V5IrGa2 (I4/mmm)

This crystal was built from Ti5IrGa2 (I4/mmm) by replacing Ti by Zr, then replacing Zr by V.

How was it computed?
Our DFT code relaxed the cell in r2SCAN, with our DFT code's soft PAW datasets, plane waves to 500 eV, Gaussian smearing of 0.1 eV. That geometry also served for the hybrid HSE06 (our DFT code). A copy was also relaxed with PBEsol (our DFT code) and the machine-learned potential SevenNet-0.

Computing times, on virtual CPUs of a shared Intel Xeon server
Method | k-points | One run
r2SCAN (our DFT code) | 8×8×8 | 66 s on 1 CPU
r2SCAN (VASP) | 8×8×8 | not given
PBEsol (our DFT code) | 8×8×8 | 45 s on 1 CPU
r2SCAN+rVV10 (our DFT code) | 8×8×8 | 44 s on 1 CPU
mBEEF (VASP) | 8×8×8 | not given
HSE06 (our DFT code) | 7×7×7 | 50 s on 6 CPUs
HSEsol (our DFT code) | 7×7×7 | 52 s on 6 CPUs
SevenNet-0 | n/a | under 1 s on 1 CPU
One run is the wall time to compute the 8-atom cell from scratch, at fixed geometry with those k-points, plus any analysis of its bands, orbitals and charges, which differs between methods.

HSE06 tends to make a metal's bands too wide and its moments too large, so a GGA is often nearer to measurement. The density of states is a broadened average over interpolated bands, and can be 20% or more from the value at the Fermi level itself.

What does the calculation predict?
Property | r2SCAN | HSE06 | PBEsol | SevenNet-0
Formation energy (eV/atom) | −0.249 | n/a | −0.215 | −0.336
Volume per atom (Å³) | 13.57 | n/a | 13.34 | 13.86
Bulk modulus (GPa) | n/a | n/a | n/a | 193
Density of states within 0.4 eV of E_F (states/eV per atom) | 1.06 | 0.65 | 1.23 | n/a

It has no band gap in r2SCAN, and the states at the Fermi level are mainly V d. It has none in HSE06 or HSEsol either.

What is known of its stability?
At 0 K, SevenNet-0 finds it unstable, with imaginary vibration in a supercell of 64 atoms (down to 32i cm⁻¹).

Where are the atoms?
data_V5IrGa2
_symmetry_space_group_name_H-M 'I4/mmm'
_symmetry_Int_Tables_number 139
_cell_length_a 4.446
_cell_length_b 4.446
_cell_length_c 10.986
_cell_angle_alpha 90
_cell_angle_beta 90
_cell_angle_gamma 90
loop_
_atom_site_label
_atom_site_fract_x
_atom_site_fract_y
_atom_site_fract_z
V1 0 0 0
V2 0 0.5 0.1246
Ga1 0 0 0.2486
Ir1 0 0 0.5